Hexagonal SnReSe4 from first principles

SnReSe4 was built from MoReSe4 (P-6m2; itself made from MoTe2 by substitution) by replacing Mo by Sn.

How was it computed?
Structure relaxed by PBE+D3(BJ) in the program VASP. Also run on that structure: r2SCAN+rVV10 (VASP).

Computing times, on virtual CPUs of a shared server
Method | k-points | One run
PBE+D3(BJ) (VASP) | 12×12×3 | 85 s on 1 CPU
r2SCAN+rVV10 (VASP) | 12×12×3 | 6.9 min on 1 CPU
One run is the wall time to compute the 6-atom cell from scratch, at fixed geometry with those k-points, plus any analysis of its bands, orbitals and charges, which differs between methods.

A machine-learned potential finds that this structure, once disturbed, distorts and gains at least 6 meV per atom. The density of states is a broadened average over interpolated bands, and can be 20% or more from the value at the Fermi level itself.

Where are the atoms?
The crystal is hexagonal (P-6m2). Its primitive cell in POSCAR format:
SnReSe4
1.0
3.5681 0 0
-1.7841 3.0901 0
0 0 12.1199
Se Sn Re
4 1 1
Direct
0 0 0.3753
0.3333 0.6667 0.854
0.3333 0.6667 0.146
0 0 0.6247
0 0 0
0.3333 0.6667 0.5

What does the calculation predict?
Formation energy (eV/atom): PBE+D3(BJ) gives −0.056
Volume per atom (Å³): PBE+D3(BJ) gives 22.27
Density of states at E_F (states/eV per atom): PBE+D3(BJ) gives 0.53, r2SCAN+rVV10 gives 0.43

It has no band gap in PBE+D3(BJ), and the states at the Fermi level are mainly Re d and Se p.